PbSi11 (Cm)

PbSi11 was built from SnSi11 (Cm; itself made from Si by substitution) by replacing Sn by Pb.

How was it computed?
VASP relaxed the cell in PBE, with PBE PAW potentials (Si, Pb_d), a 520 eV cutoff, Gaussian smearing of 0.1 eV. That geometry also served for r2SCAN (GPAW). A copy was also relaxed with the machine-learned potential PET-MAD-S 1.6.

Computing times, on virtual CPUs of a shared server
Method | k-points | One run
PBE (VASP) | 8×4×8 | not given
r2SCAN (GPAW) | 8×4×8 | 13 min on 8 CPUs
PET-MAD-S 1.6 | n/a | under 1 s on 1 CPU
One run is the wall time to compute the 12-atom cell from scratch, at fixed geometry with those k-points, plus any analysis of its bands, orbitals and charges, which differs between methods.

The density of states is a broadened average over interpolated bands, and can be 20% or more from the value at the Fermi level itself. Spin-orbit coupling is left out of the properties listed below, though the crystal holds Pb.

Where are the atoms?
The crystal is monoclinic (Cm). Its primitive cell in extended XYZ format, in Å:
12
Lattice="0 3.9403 0 -7.9013 0 -0.0002 1.9802 -1.9701 8.3983" pbc="T T T"
Si -5.859 0 4.287
Si -5.882 1.97 5.658
Si 0.017 0 3.074
Si -0.059 1.97 6.911
Si -0.158 0 8.262
Si -2.031 0 4.214
Si -2.018 1.97 5.543
Si -3.95 1.97 1.39
Si -3.955 0 2.775
Si -3.889 1.97 6.982
Si -3.785 0 8.299
Pb -0.002 1.97 1.39

What does the calculation predict?
Property | Method and value
Band gap (eV) | PBE gives 0.00, r2SCAN gives 0.17
Formation energy (eV/atom) | PBE gives 0.121, PET-MAD-S 1.6 gives 0.118
Volume per atom (Å³) | PBE gives 21.79, PET-MAD-S 1.6 gives 21.54
Bulk modulus (GPa) | PET-MAD-S 1.6 gives 78
Density of states within 0.4 eV of E_F (states/eV per atom) | PBE gives 0.07

It has no band gap in PBE. The tight-binding model GFN1-xTB disagrees on the volume per atom, giving 23.33 Å³.

What is known of its stability?
At 0 K, PET-MAD-S 1.6 finds no imaginary vibration in a supercell of 24 atoms. In PBE it is unstable against its elements.